Crystal record: MgSnFeF6 (C2)

The starting structure is a calculated one from the Alexandria database (agm005086478).

How was it computed?
We optimised the atoms and lattice with plane-wave HSE06, keeping the symmetry. For comparison we relaxed it with r2SCAN and the machine-learned potential PET-OMat-S.

Computing times, on virtual CPUs of a shared AMD EPYC server
Method | k-points | One run
HSE06 | 6×6×5 | 2 min on 6 CPUs
r2SCAN | 6×6×5 | 87 s on 2 CPUs
r2SCAN+rVV10 | 6×6×5 | 1.8 min on 1 CPU
HSE12s | 3×3×3 | 2.6 min on 1 CPU
PET-OMat-S | n/a | under 1 s on 1 CPU
PBEsol+DMFT (w2dynamics) | 6×8×8 | not given
One run is the wall time to compute the 9-atom cell from scratch, at fixed geometry with those k-points, plus any analysis of its bands, orbitals and charges, which differs between methods. Semilocal runs correct the energies, forces and stresses of HSE12s for a coarse k-mesh, and a single run's time leaves them out. DMFT's k-points and times are for primitive cells, which can have fewer atoms, and one run covers its bands and all the iterations of its loop.

Bulk MgSnFeF6 was computed with parallel spins. At its relaxed geometry under PBEsol, the lower of two antiparallel starts ends within 15 meV per magnetic atom, so the true order is left open. A review of the runs doubts the band gap from HSE06 and HSE12s, as the k-points may have missed a band edge, or a crossing of bands.

Where are the atoms?
{"space_group": "C2 (No. 5)", "abc_angstrom": [5.308, 9.542, 5.129], "angles": [90, 90.58, 90], "sites": [["F", "4c", 0.3594, 0.3449, 0.2114], ["F", "4c", 0.1832, 0.1453, 0.8027], ["F", "4c", 0.316, 0.0079, 0.2272], ["Mg", "2a", 0, 0.9994, 0], ["Fe", "2a", 0, 0.6721, 0], ["Sn", "2b", 0, 0.3477, 0.5]]}

Mg has 6 F at 1.98 to 2.03 Å; Fe has 6 F at 1.97 to 2.19 Å; Sn has 6 F at 2.28 to 2.66 Å.

What does the calculation predict?
Property | HSE06 | r2SCAN | PET-OMat-S
Band gap (eV) | 3.79 | 1.42 | n/a
Formation energy (eV/atom) | −2.809 | −2.801 | n/a
Spin moment per atom (μB) | 0.44 | 0.44 | n/a
Volume per atom (Å³) | 14.43 | 14.13 | 14.68
Bulk modulus (GPa) | n/a | n/a | 57
Shear modulus (GPa) | n/a | n/a | 24

PBEsol in a DFT program disagrees on the band gap, giving 0.31 eV. Dynamical mean-field theory (PBEsol+DMFT in w2dynamics; U = 7.2 eV and J = 0.82 eV on Fe d; a static U of 12 eV on F p) describes the paramagnet at 600 K. Such results depend on U and J, and a gap is typically 0.6 eV off. The paramagnet is an insulator, whose states are 95% Fe d just below the gap and 9% just above. It has a gap of about 4.4 eV and unscreened d moments of up to 3.9 μB.

What is known of its stability?
At 0 K, PBEsol in a DFT program finds no imaginary vibration at the zone centre.